Relaxed structures: Nb6InSn

A uniaxial stress strained Nb6InSn along [001]. Positive strain is tensile. The atoms and the rest of the lattice relaxed, so that the only stress is the imposed one.

Nb6InSn (Pm-3), relaxed in r2SCAN+rVV10:
{"group": "Pm-3", "cell": {"a": 5.291}, "sites": [["In", "1a", 0, 0, 0], ["Nb", "6f", 0, 0.5, 0.2529], ["Sn", "1b", 0.5, 0.5, 0.5]]}

Nb6InSn (Pm-3), -2% uniaxial strain along [001], relaxed in r2SCAN:
{"group": "Pmmm", "cell": {"a": 5.2, "b": 5.345, "c": 5.35}, "sites": [["In", "1a", 0, 0, 0], ["Nb", "2j", 0.2516, 0, 0.5], ["Nb", "2o", 0.5, 0.2591, 0], ["Nb", "2r", 0, 0.5, 0.2454], ["Sn", "1h", 0.5, 0.5, 0.5]]}

Nb6InSn (Pm-3), -2% uniaxial strain along [001], relaxed in PBEsol:
{"group": "Pmmm", "cell": {"a": 5.155, "b": 5.294, "c": 5.299}, "sites": [["In", "1a", 0, 0, 0], ["Nb", "2k", 0.2527, 0.5, 0], ["Nb", "2n", 0, 0.2465, 0.5], ["Nb", "2s", 0.5, 0, 0.2579], ["Sn", "1h", 0.5, 0.5, 0.5]]}

Nb6InSn (Pm-3), -2% uniaxial strain along [001], relaxed in r2SCAN+rVV10:
{"group": "Pmmm", "cell": {"a": 5.185, "b": 5.327, "c": 5.333}, "sites": [["In", "1a", 0, 0, 0], ["Nb", "2j", 0.2515, 0, 0.5], ["Nb", "2o", 0.5, 0.2589, 0], ["Nb", "2r", 0, 0.5, 0.2458], ["Sn", "1h", 0.5, 0.5, 0.5]]}

Nb6InSn (Pm-3), -1% uniaxial strain along [001], relaxed in r2SCAN:
{"group": "Pmmm", "cell": {"a": 5.253, "b": 5.326, "c": 5.331}, "sites": [["In", "1a", 0, 0, 0], ["Nb", "2j", 0.2522, 0, 0.5], ["Nb", "2o", 0.5, 0.2573, 0], ["Nb", "2r", 0, 0.5, 0.2489], ["Sn", "1h", 0.5, 0.5, 0.5]]}

Nb6InSn (Pm-3), -1% uniaxial strain along [001], relaxed in PBEsol:
{"group": "Pmmm", "cell": {"a": 5.208, "b": 5.278, "c": 5.278}, "sites": [["In", "1a", 0, 0, 0], ["Nb", "2k", 0.2532, 0.5, 0], ["Nb", "2n", 0, 0.2505, 0.5], ["Nb", "2s", 0.5, 0, 0.2564], ["Sn", "1h", 0.5, 0.5, 0.5]]}

Nb6InSn (Pm-3), -1% uniaxial strain along [001], relaxed in r2SCAN+rVV10:
{"group": "Pmmm", "cell": {"a": 5.238, "b": 5.308, "c": 5.315}, "sites": [["In", "1a", 0, 0, 0], ["Nb", "2j", 0.2519, 0, 0.5], ["Nb", "2o", 0.5, 0.2569, 0], ["Nb", "2r", 0, 0.5, 0.249], ["Sn", "1h", 0.5, 0.5, 0.5]]}

Nb6InSn (Pm-3), +1% uniaxial strain along [001], relaxed in r2SCAN:
{"group": "Pmmm", "cell": {"a": 5.284, "b": 5.287, "c": 5.359}, "sites": [["In", "1a", 0, 0, 0], ["Nb", "2j", 0.2485, 0, 0.5], ["Nb", "2o", 0.5, 0.2575, 0], ["Nb", "2r", 0, 0.5, 0.2528], ["Sn", "1h", 0.5, 0.5, 0.5]]}

Nb6InSn (Pm-3), +1% uniaxial strain along [001], relaxed in PBEsol:
{"group": "Pmmm", "cell": {"a": 5.242, "b": 5.243, "c": 5.313}, "sites": [["In", "1a", 0, 0, 0], ["Nb", "2j", 0.25, 0, 0.5], ["Nb", "2o", 0.5, 0.2567, 0], ["Nb", "2r", 0, 0.5, 0.2535], ["Sn", "1h", 0.5, 0.5, 0.5]]}

Nb6InSn (Pm-3), +1% uniaxial strain along [001], relaxed in r2SCAN+rVV10:
{"group": "Pmmm", "cell": {"a": 5.268, "b": 5.272, "c": 5.344}, "sites": [["In", "1a", 0, 0, 0], ["Nb", "2j", 0.2484, 0, 0.5], ["Nb", "2o", 0.5, 0.2571, 0], ["Nb", "2r", 0, 0.5, 0.2525], ["Sn", "1h", 0.5, 0.5, 0.5]]}

Nb6InSn (Pm-3), +2% uniaxial strain along [001], relaxed in r2SCAN:
{"group": "Pmmm", "cell": {"a": 5.266, "b": 5.272, "c": 5.412}, "sites": [["In", "1a", 0, 0, 0], ["Nb", "2j", 0.2452, 0, 0.5], ["Nb", "2o", 0.5, 0.2601, 0], ["Nb", "2r", 0, 0.5, 0.252], ["Sn", "1h", 0.5, 0.5, 0.5]]}

Nb6InSn (Pm-3), +2% uniaxial strain along [001], relaxed in PBEsol:
{"group": "Pmmm", "cell": {"a": 5.226, "b": 5.227, "c": 5.366}, "sites": [["In", "1a", 0, 0, 0], ["Nb", "2k", 0.259, 0.5, 0], ["Nb", "2n", 0, 0.246, 0.5], ["Nb", "2s", 0.5, 0, 0.2527], ["Sn", "1h", 0.5, 0.5, 0.5]]}

Nb6InSn (Pm-3), +2% uniaxial strain along [001], relaxed in r2SCAN+rVV10:
{"group": "Pmmm", "cell": {"a": 5.252, "b": 5.255, "c": 5.396}, "sites": [["In", "1a", 0, 0, 0], ["Nb", "2j", 0.2452, 0, 0.5], ["Nb", "2o", 0.5, 0.2598, 0], ["Nb", "2r", 0, 0.5, 0.2521], ["Sn", "1h", 0.5, 0.5, 0.5]]}

Nb6InSn (Pm-3), +2% uniaxial strain along [001], other dimensions held, relaxed in r2SCAN:
{"group": "Pmmm", "cell": {"a": 5.306, "b": 5.306, "c": 5.412}, "sites": [["In", "1a", 0, 0, 0], ["Nb", "2j", 0.2466, 0, 0.5], ["Nb", "2o", 0.5, 0.259, 0], ["Nb", "2r", 0, 0.5, 0.2528], ["Sn", "1h", 0.5, 0.5, 0.5]]}

Nb6InSn (Pm-3), +2% uniaxial strain along [001], other dimensions held, relaxed in PBEsol:
{"group": "Pmmm", "cell": {"a": 5.26, "b": 5.26, "c": 5.366}, "sites": [["In", "1a", 0, 0, 0], ["Nb", "2j", 0.2478, 0, 0.5], ["Nb", "2o", 0.5, 0.2583, 0], ["Nb", "2r", 0, 0.5, 0.2532], ["Sn", "1h", 0.5, 0.5, 0.5]]}

Nb6InSn (Pm-3), +2% uniaxial strain along [001], other dimensions held, relaxed in r2SCAN+rVV10:
{"group": "Pmmm", "cell": {"a": 5.291, "b": 5.291, "c": 5.396}, "sites": [["In", "1a", 0, 0, 0], ["Nb", "2j", 0.2467, 0, 0.5], ["Nb", "2o", 0.5, 0.2586, 0], ["Nb", "2r", 0, 0.5, 0.2526], ["Sn", "1h", 0.5, 0.5, 0.5]]}
